Relaxed structures: CdSnO2

In CdSnO2, every Sn atom was replaced by Co, Cu or Pb. Each began in the structure of CdSnO2, and the atoms and the lattice relaxed within its symmetry.

CdPbO2 (P4mm), held on the lattice of CdSnO2, relaxed in rev-vdW-DF2 (VASP):
{"group": "P4mm", "cell": {"a": 3.973, "c": 4.411}, "sites": [["Cd", "1b", 0.5, 0.5, 0.7773], ["O", "2c", 0, 0.5, 0.9855], ["Pb", "1a", 0, 0, 0.2518]]}
